Computed properties of ZrFeAuIn (P4mm)

This crystal was modelled from ZrNiAuIn (P4mm; itself made from ZrNi2In by substitution) by replacing Ni by Fe.

We optimised the atoms and lattice with plane-wave PBE in Quantum ESPRESSO, keeping the symmetry. For comparison we relaxed it with the machine-learned potential PET-OMat-S.

Computing times, on virtual CPUs of a shared server
Method | k-points | One run
PBE (Quantum ESPRESSO) | 11×11×6 | 1.9 min on 8 CPUs
PET-OMat-S | n/a | under 1 s on 1 CPU
One run is the wall time to compute the 4-atom cell from scratch, at fixed geometry with those k-points, plus any analysis of its bands, orbitals and charges, which differs between methods.

The density of states is a broadened average over interpolated bands, and can be 20% or more from the value at the Fermi level itself. The Fermi velocity is from interpolated bands, which at times puts it 10 to 20% too low. Bulk ZrFeAuIn was computed with parallel spins. At its relaxed geometry under PBE, one antiparallel start ends about 105 meV per magnetic atom higher, and no other order was tried.

{"space_group": "P4mm (No. 99)", "abc_angstrom": [3.365, 3.365, 6.481], "angles": [90, 90, 90], "sites": [["Fe", "1b", 0.5, 0.5, 0.2704], ["Zr", "1a", 0, 0, 0.4751], ["In", "1a", 0, 0, 0.0161], ["Au", "1b", 0.5, 0.5, 0.7383]]}

Property | Method and value
Formation energy (eV/atom) | PBE gives −0.195, PET-OMat-S gives −0.209
Spin moment per atom (μB) | PBE gives 0.33
Volume per atom (Å³) | PBE gives 18.35, PET-OMat-S gives 18.65
Bulk modulus (GPa) | PET-OMat-S gives 97
Density of states at E_F (states/eV per atom) | PBE gives 0.57
Mean Fermi velocity (10⁵ m/s) | PBE gives 3.5

It has no band gap in PBE. Local-orbital PBE in the program CP2K has no result, as it didn't converge within the allowed steps.

At 0 K, PET-OMat-S finds no imaginary vibration in a supercell of 16 atoms.